Relaxed structures: TaMoSi

Films of TaMoSi with (10-10) faces were cut to different thicknesses. Each has the bulk's composition, and bare surfaces. Indices refer to the conventional cell of the ordered crystal (P-62m). The in-plane lattice was held at the bulk's, and all atoms relaxed.

The (10-10) surface of TaMoSi (P-62m), 6.0 Å film, relaxed in r2SCAN:
9
Lattice="6.9117 0 0 0 3.3138 0 0 0 17.7872" pbc="T T F"
Ta 2.079 0 6.723
Si 6.882 1.657 6.84
Mo 4.285 1.657 7.296
Si 3.572 0 8.894
Ta 6.28 0 8.894
Mo 1.672 1.657 8.894
Mo 4.285 1.657 10.491
Si 6.882 1.657 10.947
Ta 2.079 0 11.065

The (10-10) surface of TaMoSi (P-62m), 6.0 Å film, relaxed in PBEsol:
9
Lattice="6.889 0 0 0 3.2929 0 0 0 17.7872" pbc="T T F"
Ta 2.081 0 6.731
Si 6.857 1.646 6.839
Mo 4.279 1.646 7.31
Si 3.55 0 8.894
Ta 6.248 0 8.894
Mo 1.657 1.646 8.894
Mo 4.279 1.646 10.477
Si 6.857 1.646 10.948
Ta 2.081 0 11.057

The (10-10) surface of TaMoSi (P-62m), 11.9 Å film, relaxed in r2SCAN:
18
Lattice="6.9117 0 0 0 3.3138 0 0 0 23.7541" pbc="T T F"
Ta 2.027 0 6.725
Si 6.849 1.657 6.86
Mo 4.245 1.657 7.248
Si 3.537 0 8.87
Ta 6.275 0 8.942
Mo 1.678 1.657 8.902
Mo 4.378 1.657 10.428
Si 0.021 1.657 10.9
Ta 2.092 0 11.284
Ta 5.548 0 12.47
Si 3.477 1.657 12.855
Mo 0.922 1.657 13.326
Ta 2.82 0 14.812
Si 0.082 0 14.884
Mo 5.134 1.657 14.852
Mo 0.789 1.657 16.506
Si 3.393 1.657 16.894
Ta 5.483 0 17.029

The (10-10) surface of TaMoSi (P-62m), 11.9 Å film, relaxed in PBEsol:
18
Lattice="6.889 0 0 0 3.2929 0 0 0 23.7541" pbc="T T F"
Ta 2.034 0 6.742
Si 6.827 1.646 6.864
Mo 4.242 1.646 7.274
Si 3.52 0 8.888
Ta 6.247 0 8.941
Mo 1.668 1.646 8.907
Mo 4.361 1.646 10.436
Si 0.017 1.646 10.9
Ta 2.086 0 11.278
Ta 5.53 0 12.476
Si 3.462 1.646 12.854
Mo 0.916 1.646 13.319
Ta 2.803 0 14.813
Mo 5.112 1.646 14.847
Si 0.076 0 14.866
Mo 0.797 1.646 16.48
Si 3.382 1.646 16.89
Ta 5.478 0 17.013

The (10-10) surface of TaMoSi (P-62m), 17.9 Å film, relaxed in r2SCAN:
27
Lattice="6.9117 0 0 0 3.3138 0 0 0 29.7209" pbc="T T F"
Ta 2.019 0 6.715
Si 6.841 1.657 6.848
Mo 4.237 1.657 7.24
Si 3.528 0 8.86
Ta 6.264 0 8.929
Mo 1.67 1.657 8.893
Mo 4.366 1.657 10.42
Si 0.011 1.657 10.891
Ta 2.092 0 11.278
Ta 5.529 0 12.457
Si 3.474 1.657 12.868
Mo 0.918 1.657 13.309
Si 0.02 0 14.86
Ta 2.795 0 14.86
Mo 5.139 1.657 14.86
Mo 0.918 1.657 16.411
Si 3.474 1.657 16.853
Ta 5.529 0 17.264
Ta 2.092 0 18.443
Si 0.011 1.657 18.83
Mo 4.366 1.657 19.3
Ta 6.264 0 20.792
Mo 1.67 1.657 20.828
Si 3.528 0 20.861
Mo 4.237 1.657 22.481
Si 6.841 1.657 22.873
Ta 2.019 0 23.006

The (10-10) surface of TaMoSi (P-62m), 17.9 Å film, relaxed in PBEsol:
27
Lattice="6.889 0 0 0 3.2929 0 0 0 29.7209" pbc="T T F"
Ta 2.027 0 6.741
Si 6.82 1.646 6.863
Mo 4.236 1.646 7.275
Si 3.512 0 8.888
Ta 6.238 0 8.939
Mo 1.661 1.646 8.908
Mo 4.35 1.646 10.437
Si 0.009 1.646 10.901
Ta 2.084 0 11.283
Ta 5.513 0 12.472
Si 3.46 1.646 12.873
Mo 0.912 1.646 13.313
Si 0.019 0 14.86
Ta 2.779 0 14.86
Mo 5.119 1.646 14.86
Mo 0.912 1.646 16.408
Si 3.46 1.646 16.848
Ta 5.513 0 17.249
Ta 2.084 0 18.438
Si 0.009 1.646 18.82
Mo 4.35 1.646 19.284
Si 3.512 0 20.833
Ta 6.238 0 20.782
Mo 1.661 1.646 20.813
Mo 4.236 1.646 22.446
Si 6.82 1.646 22.857
Ta 2.027 0 22.98
